Crystal record: YSc3InN5 (R3m)

The starting structure is that of ScN (Fm-3m), with 1/5 of the Sc replaced by In and 1/5 of the Sc replaced by Y in one ordered arrangement.

Method
We optimised the atoms and lattice with plane-wave PBEsol in VASP, keeping the symmetry. We then ran r2SCAN (VASP) on the result. For comparison we relaxed it with the machine-learned potential SevenNet-0.

Computing times, on virtual CPUs of a shared server
Method | k-points | One run
PBEsol (VASP) | 8×8×8 | 2.6 min on 4 CPUs
r2SCAN (VASP) | 8×8×8 | 17 min on 2 CPUs
SevenNet-0 | n/a | under 1 s on 1 CPU
One run is the wall time to compute the 10-atom cell from scratch, at fixed geometry with those k-points, plus any analysis of its bands, orbitals and charges, which differs between methods.

Structure
The crystal is trigonal (R3m). Its primitive cell in POSCAR format:
YSc3InN5
1.0
1.629 -2.8215 0
-1.629 -2.8215 0
0 1.881 -13.1357
N Sc Y In
5 3 1 1
Direct
0.3006 0.3006 0.9017
0.9037 0.9037 0.7111
0.5015 0.5015 0.5046
0.0967 0.0967 0.29
0.6986 0.6986 0.0957
0.9992 0.9992 0.9976
0.601 0.601 0.8031
0.3972 0.3972 0.1915
0.7995 0.7995 0.3984
0.2021 0.2021 0.6063

Y has 6 N at 2.34 to 2.36 Å; Sc has 6 N at 2.24 to 2.28 Å; In has 6 N at 2.31 to 2.33 Å.

Properties
Property | PBEsol | SevenNet-0 | r2SCAN
Band gap (eV) | 0.45 | n/a | 0.91
Formation energy (eV/atom) | −1.563 | −1.446 | n/a
Volume per atom (Å³) | 12.07 | 12.40 | n/a
Bulk modulus (GPa) | n/a | 179 | n/a
Harmonic-mean electron mass (m_e) | 0.357 | n/a | 0.401
Harmonic-mean hole mass (m_e) | 0.40 | n/a | 0.42

In PBEsol the gap is indirect; the valence edge is mainly N p; the conduction edge is mainly Sc d and Y d.

Stability
At 0 K, SevenNet-0 finds no imaginary vibration in a supercell of 40 atoms.